Relaxed structures: Cd3HgS3Se

In Cd3HgS3Se, a fraction x of the Cd atoms was replaced by Zn. Every composition used one cell of 8 atoms with 3 of these sites, and the atoms and the lattice relaxed.

Cd3HgS3Se (Amm2), relaxed in HSE06 (our DFT code):
{"group": "Amm2", "cell": {"a": 4.216, "b": 8.428, "c": 11.909}, "sites": [["Cd", "2b", 0.5, 0, 0.0061], ["Cd", "4d", 0, 0.2443, 0.247], ["Hg", "2b", 0.5, 0, 0.4997], ["S", "2a", 0, 0, 0.3744], ["S", "4e", 0.5, 0.2498, 0.6257], ["Se", "2a", 0, 0, 0.8745]]}

Cd3HgS3Se (Amm2), relaxed in r2SCAN+SOC (our DFT code):
{"group": "Amm2", "cell": {"a": 4.21, "b": 8.411, "c": 11.879}, "sites": [["Cd", "2b", 0.5, 0, 0.0062], ["Cd", "4d", 0, 0.2444, 0.2469], ["Hg", "2b", 0.5, 0, 0.4995], ["S", "2a", 0, 0, 0.3744], ["S", "4e", 0.5, 0.2496, 0.6257], ["Se", "2a", 0, 0, 0.8745]]}

Cd3HgS3Se (Amm2), relaxed in MS0 (VASP):
{"group": "Amm2", "cell": {"a": 4.222, "b": 8.437, "c": 11.92}, "sites": [["Cd", "2b", 0.5, 0, 0.0056], ["Cd", "4d", 0, 0.2448, 0.2473], ["Hg", "2b", 0.5, 0, 0.4997], ["S", "2a", 0, 0, 0.3745], ["S", "4e", 0.5, 0.2498, 0.6256], ["Se", "2a", 0, 0, 0.8745]]}

Cd3HgS3Se (Amm2), relaxed in r2SCAN0 (our DFT code):
{"group": "Amm2", "cell": {"a": 4.194, "b": 8.384, "c": 11.852}, "sites": [["Cd", "2b", 0.5, 0, 0.006], ["Cd", "4d", 0, 0.2444, 0.247], ["Hg", "2b", 0.5, 0, 0.4996], ["S", "2a", 0, 0, 0.3744], ["S", "4e", 0.5, 0.2497, 0.6257], ["Se", "2a", 0, 0, 0.8745]]}

Cd3HgS3Se (Amm2), relaxed in LDA (CP2K):
{"group": "Amm2", "cell": {"a": 4.153, "b": 8.297, "c": 11.718}, "sites": [["Cd", "2b", 0.5, 0, 0.0059], ["Cd", "4d", 0, 0.2444, 0.2471], ["Hg", "2b", 0.5, 0, 0.4995], ["S", "2a", 0, 0, 0.3747], ["S", "4e", 0.5, 0.2493, 0.6256], ["Se", "2a", 0, 0, 0.8744]]}

ZnCd2HgS3Se (Pm), relaxed in HSE06 (our DFT code):
{"group": "Pm", "cell": {"a": 7.154, "b": 4.118, "c": 7.189, "beta": 109.47}, "sites": [["Cd", "1a", 0.4921, 0, 0.9956], ["Cd", "1b", 0.0022, 0.5, 0.99], ["Hg", "1b", 0.5029, 0.5, 0.502], ["S", "1a", 0.3564, 0, 0.621], ["S", "1b", 0.3752, 0.5, 0.1257], ["S", "1b", 0.8874, 0.5, 0.6134], ["Se", "1a", 0.8799, 0, 0.1434], ["Zn", "1a", 0.0039, 0, 0.5088]]}

ZnCd2HgS3Se (Pm), relaxed in PBEsol (our DFT code):
{"group": "Pm", "cell": {"a": 7.083, "b": 4.071, "c": 7.119, "beta": 109.49}, "sites": [["Cd", "1a", 0.4917, 0, 0.9949], ["Cd", "1b", 0.0019, 0.5, 0.989], ["Hg", "1b", 0.5041, 0.5, 0.503], ["S", "1a", 0.3548, 0, 0.6208], ["S", "1b", 0.375, 0.5, 0.1257], ["S", "1b", 0.8887, 0.5, 0.6125], ["Se", "1a", 0.88, 0, 0.1446], ["Zn", "1a", 0.0038, 0, 0.5094]]}

ZnCd2HgS3Se (Pm), relaxed in r2SCAN (our DFT code):
{"group": "Pm", "cell": {"a": 7.148, "b": 4.102, "c": 7.179, "beta": 109.53}, "sites": [["Cd", "1a", 0.4918, 0, 0.9952], ["Cd", "1b", 0.0018, 0.5, 0.9894], ["Hg", "1b", 0.505, 0.5, 0.5035], ["S", "1a", 0.3537, 0, 0.6208], ["S", "1b", 0.3746, 0.5, 0.1258], ["S", "1b", 0.8896, 0.5, 0.6125], ["Se", "1a", 0.8796, 0, 0.1445], ["Zn", "1a", 0.0038, 0, 0.5083]]}

ZnCd2HgS3Se (Pm), relaxed in r2SCAN+SOC (our DFT code):
{"group": "Pm", "cell": {"a": 7.135, "b": 4.099, "c": 7.171, "beta": 109.49}, "sites": [["Cd", "1a", 0.4917, 0, 0.9951], ["Cd", "1b", 0.0018, 0.5, 0.9892], ["Hg", "1b", 0.5046, 0.5, 0.5034], ["S", "1a", 0.3545, 0, 0.6204], ["S", "1b", 0.375, 0.5, 0.1266], ["S", "1b", 0.8888, 0.5, 0.6122], ["Se", "1a", 0.8798, 0, 0.1446], ["Zn", "1a", 0.0038, 0, 0.5083]]}

ZnCd2HgS3Se (Pm), relaxed in MS0 (VASP):
{"group": "Pm", "cell": {"a": 7.152, "b": 4.118, "c": 7.184, "beta": 109.32}, "sites": [["Cd", "1a", 0.4933, 0, 0.996], ["Cd", "1b", 0.0022, 0.5, 0.9897], ["Hg", "1b", 0.5037, 0.5, 0.5034], ["S", "1a", 0.3542, 0, 0.6207], ["S", "1b", 0.3755, 0.5, 0.1265], ["S", "1b", 0.8879, 0.5, 0.6122], ["Se", "1a", 0.8804, 0, 0.144], ["Zn", "1a", 0.0029, 0, 0.5075]]}

ZnCd2HgS3Se (Pm), relaxed in r2SCAN0 (our DFT code):
{"group": "Pm", "cell": {"a": 7.119, "b": 4.091, "c": 7.154, "beta": 109.5}, "sites": [["Cd", "1a", 0.492, 0, 0.9954], ["Cd", "1b", 0.002, 0.5, 0.9898], ["Hg", "1b", 0.5038, 0.5, 0.5027], ["S", "1a", 0.3557, 0, 0.6207], ["S", "1b", 0.3751, 0.5, 0.1262], ["S", "1b", 0.8879, 0.5, 0.613], ["Se", "1a", 0.8798, 0, 0.1438], ["Zn", "1a", 0.0037, 0, 0.5084]]}

ZnCd2HgS3Se (Pm), relaxed in LDA (CP2K):
{"group": "Pm", "cell": {"a": 7.032, "b": 4.04, "c": 7.075, "beta": 109.49}, "sites": [["Cd", "1a", 0.4929, 0, 0.9947], ["Cd", "1b", 0.0006, 0.5, 0.9888], ["Hg", "1b", 0.5043, 0.5, 0.5032], ["S", "1a", 0.354, 0, 0.6198], ["S", "1b", 0.3749, 0.5, 0.1265], ["S", "1b", 0.8889, 0.5, 0.6113], ["Se", "1a", 0.8806, 0, 0.1458], ["Zn", "1a", 0.0038, 0, 0.51]]}

Zn2CdHgS3Se (Amm2), relaxed in PBEsol (our DFT code):
{"group": "Amm2", "cell": {"a": 3.97, "b": 7.988, "c": 11.468}, "sites": [["Cd", "2b", 0.5, 0, 0.0068], ["Hg", "2b", 0.5, 0, 0.5003], ["S", "2a", 0, 0, 0.3605], ["S", "4e", 0.5, 0.25, 0.638], ["Se", "2a", 0, 0, 0.8621], ["Zn", "4d", 0, 0.2432, 0.2471]]}

Zn2CdHgS3Se (Amm2), relaxed in r2SCAN (our DFT code):
{"group": "Amm2", "cell": {"a": 3.995, "b": 8.039, "c": 11.579}, "sites": [["Cd", "2b", 0.5, 0, 0.0067], ["Hg", "2b", 0.5, 0, 0.5002], ["S", "2a", 0, 0, 0.3597], ["S", "4e", 0.5, 0.2499, 0.1384], ["Se", "2a", 0, 0, 0.8622], ["Zn", "4d", 0, 0.2438, 0.2472]]}

Zn3HgS3Se (Amm2), relaxed in r2SCAN+SOC (our DFT code):
{"group": "Amm2", "cell": {"a": 3.935, "b": 7.905, "c": 11.2}, "sites": [["Hg", "2b", 0.5, 0, 0.5034], ["S", "2a", 0, 0, 0.3613], ["S", "4e", 0.5, 0.2367, 0.1314], ["Se", "2a", 0, 0, 0.8735], ["Zn", "2b", 0.5, 0, 0.0052], ["Zn", "4d", 0, 0.2441, 0.2468]]}

Zn3HgS3Se (Amm2), relaxed in MS0 (VASP):
{"group": "Amm2", "cell": {"a": 3.924, "b": 7.918, "c": 11.279}, "sites": [["Hg", "2b", 0.5, 0, 0.5046], ["S", "2a", 0, 0, 0.3619], ["S", "4e", 0.5, 0.2365, 0.1312], ["Se", "2a", 0, 0, 0.8734], ["Zn", "2b", 0.5, 0, 0.0049], ["Zn", "4d", 0, 0.2441, 0.2465]]}

Zn3HgS3Se (Amm2), relaxed in r2SCAN0 (our DFT code):
{"group": "Amm2", "cell": {"a": 3.934, "b": 7.9, "c": 11.195}, "sites": [["Hg", "2b", 0.5, 0, 0.503], ["S", "2a", 0, 0, 0.3619], ["S", "4e", 0.5, 0.2374, 0.1312], ["Se", "2a", 0, 0, 0.8737], ["Zn", "2b", 0.5, 0, 0.0051], ["Zn", "4d", 0, 0.2442, 0.2469]]}
